Relaxed structures: Ti3InN

Biaxial strain was applied to Ti3InN in the (001) plane. Positive strain is tensile. The atoms and the rest of the lattice relaxed, so that the only stress is the imposed one.

Ti3InN (Pm-3m), relaxed in SOGGA (VASP):
{"group": "Pm-3m", "cell": {"a": 4.142}, "sites": [["In", "1a", 0, 0, 0], ["N", "1b", 0.5, 0.5, 0.5], ["Ti", "3c", 0, 0.5, 0.5]]}

Ti3InN (Pm-3m), -1% biaxial strain in the (001) plane, relaxed in r2SCAN (VASP):
{"group": "P4/mmm", "cell": {"a": 4.146, "c": 4.287}, "sites": [["In", "1a", 0, 0, 0], ["N", "1d", 0.5, 0.5, 0.5], ["Ti", "1c", 0.5, 0.5, 0], ["Ti", "2e", 0, 0.5, 0.5]]}

Ti3InN (Pm-3m), -1% biaxial strain in the (001) plane, relaxed in PBEsol (VASP):
{"group": "P4/mmm", "cell": {"a": 4.109, "c": 4.221}, "sites": [["In", "1a", 0, 0, 0], ["N", "1d", 0.5, 0.5, 0.5], ["Ti", "1c", 0.5, 0.5, 0], ["Ti", "2e", 0, 0.5, 0.5]]}

Ti3InN (Pm-3m), -1% biaxial strain in the (001) plane, relaxed in SOGGA (VASP):
{"group": "P4/mmm", "cell": {"a": 4.101, "c": 4.211}, "sites": [["In", "1a", 0, 0, 0], ["N", "1d", 0.5, 0.5, 0.5], ["Ti", "1c", 0.5, 0.5, 0], ["Ti", "2e", 0, 0.5, 0.5]]}

Ti3InN (Pm-3m), +1% biaxial strain in the (001) plane, relaxed in r2SCAN (VASP):
{"group": "P4/mmm", "cell": {"a": 4.23, "c": 4.103}, "sites": [["In", "1a", 0, 0, 0], ["N", "1d", 0.5, 0.5, 0.5], ["Ti", "1c", 0.5, 0.5, 0], ["Ti", "2e", 0, 0.5, 0.5]]}

Ti3InN (Pm-3m), +1% biaxial strain in the (001) plane, relaxed in PBEsol (VASP):
{"group": "P4/mmm", "cell": {"a": 4.192, "c": 4.088}, "sites": [["In", "1a", 0, 0, 0], ["N", "1d", 0.5, 0.5, 0.5], ["Ti", "1c", 0.5, 0.5, 0], ["Ti", "2e", 0, 0.5, 0.5]]}

Ti3InN (Pm-3m), +1% biaxial strain in the (001) plane, relaxed in SOGGA (VASP):
{"group": "P4/mmm", "cell": {"a": 4.184, "c": 4.08}, "sites": [["In", "1a", 0, 0, 0], ["N", "1d", 0.5, 0.5, 0.5], ["Ti", "1c", 0.5, 0.5, 0], ["Ti", "2e", 0, 0.5, 0.5]]}

Ti3InN (Pm-3m), +2% biaxial strain in the (001) plane, relaxed in r2SCAN (VASP):
{"group": "P4/mmm", "cell": {"a": 4.272, "c": 4.063}, "sites": [["In", "1a", 0, 0, 0], ["N", "1d", 0.5, 0.5, 0.5], ["Ti", "1c", 0.5, 0.5, 0], ["Ti", "2e", 0, 0.5, 0.5]]}

Ti3InN (Pm-3m), +2% biaxial strain in the (001) plane, relaxed in PBEsol (VASP):
{"group": "P4/mmm", "cell": {"a": 4.234, "c": 4.051}, "sites": [["In", "1a", 0, 0, 0], ["N", "1d", 0.5, 0.5, 0.5], ["Ti", "1c", 0.5, 0.5, 0], ["Ti", "2e", 0, 0.5, 0.5]]}

Ti3InN (Pm-3m), +2% biaxial strain in the (001) plane, relaxed in SOGGA (VASP):
{"group": "P4/mmm", "cell": {"a": 4.225, "c": 4.044}, "sites": [["In", "1a", 0, 0, 0], ["N", "1d", 0.5, 0.5, 0.5], ["Ti", "1c", 0.5, 0.5, 0], ["Ti", "2e", 0, 0.5, 0.5]]}

Ti3InN (Pm-3m), +2% biaxial strain in the (001) plane, other dimensions held, relaxed in r2SCAN (VASP):
{"group": "P4/mmm", "cell": {"a": 4.272, "c": 4.188}, "sites": [["In", "1a", 0, 0, 0], ["N", "1d", 0.5, 0.5, 0.5], ["Ti", "1c", 0.5, 0.5, 0], ["Ti", "2e", 0, 0.5, 0.5]]}

Ti3InN (Pm-3m), +2% biaxial strain in the (001) plane, other dimensions held, relaxed in PBEsol (VASP):
{"group": "P4/mmm", "cell": {"a": 4.234, "c": 4.151}, "sites": [["In", "1a", 0, 0, 0], ["N", "1d", 0.5, 0.5, 0.5], ["Ti", "1c", 0.5, 0.5, 0], ["Ti", "2e", 0, 0.5, 0.5]]}

Ti3InN (Pm-3m), +2% biaxial strain in the (001) plane, other dimensions held, relaxed in SOGGA (VASP):
{"group": "P4/mmm", "cell": {"a": 4.225, "c": 4.142}, "sites": [["In", "1a", 0, 0, 0], ["N", "1d", 0.5, 0.5, 0.5], ["Ti", "1c", 0.5, 0.5, 0], ["Ti", "2e", 0, 0.5, 0.5]]}
